Relaxed structures: WMoS2Se2

One point defect at a time was put into WMoS2Se2: Mo-on-S antisite; Se vacancy; Se-on-Mo antisite. The perfect cell has 24 atoms. Its lattice was held, and the atoms relaxed.

A neutral Mo-on-S antisite in WMoS2Se2 (P-6m2), 24-atom cell, spin-polarized, relaxed in rev-vdW-DF2 (VASP):
{"group": "P3m1", "cell": {"a": 6.463, "c": 12.736}, "sites": [["Mo", "1b", "1/3", "2/3", 0.005], ["Mo", "1b", "1/3", "2/3", 0.341], ["Mo", "3d", 0.3324, 0.1662, 0.0068], ["S", "1b", "1/3", "2/3", 0.6192], ["S", "3d", 0.3284, 0.1642, 0.3741], ["S", "3d", 0.3326, 0.1663, 0.6183], ["Se", "1a", 0, 0, 0.1405], ["Se", "1a", 0, 0, 0.8723], ["Se", "3d", 0.0028, 0.5014, 0.1406], ["Se", "3d", 0.5005, 0.0011, 0.8721], ["W", "1a", 0, 0, 0.4973], ["W", "3d", 0.0068, 0.5034, 0.4963]]}

A neutral Se vacancy in WMoS2Se2 (P-6m2), 24-atom cell, relaxed in rev-vdW-DF2 (VASP):
{"group": "P3m1", "cell": {"a": 6.463, "c": 12.736}, "sites": [["Mo", "1b", "1/3", "2/3", 0.9985], ["Mo", "3d", 0.3219, 0.1609, 0.9996], ["S", "1b", "1/3", "2/3", 0.3789], ["S", "1b", "1/3", "2/3", 0.6234], ["S", "3d", 0.3327, 0.1664, 0.6233], ["S", "3d", 0.3336, 0.1668, 0.3788], ["Se", "1a", 0, 0, 0.1357], ["Se", "3d", 0.0006, 0.5003, 0.8659], ["Se", "3d", 0.5027, 0.0055, 0.1308], ["W", "1a", 0, 0, 0.5008], ["W", "3d", 0.5, 0, 0.5012]]}

A neutral Se-on-Mo antisite in WMoS2Se2 (P-6m2), 24-atom cell, relaxed in rev-vdW-DF2 (VASP):
{"group": "Amm2", "cell": {"a": 12.736, "b": 6.463, "c": 11.194}, "sites": [["Mo", "2a", 0, 0, 0.4931], ["Mo", "4d", 0, 0.2417, 0.7418], ["S", "4c", 0.3779, 0, 0.9961], ["S", "4c", 0.3782, 0, 0.4954], ["S", "8f", 0.3777, 0.2498, 0.7462], ["Se", "2a", 0, 0, 0.0601], ["Se", "4c", 0.132, 0, 0.3286], ["Se", "4c", 0.133, 0, 0.8285], ["Se", "8f", 0.1459, 0.2248, 0.5829], ["W", "2b", 0.5, 0, 0.3288], ["W", "2b", 0.5, 0, 0.8293], ["W", "4e", 0.5, 0.2499, 0.5795]]}
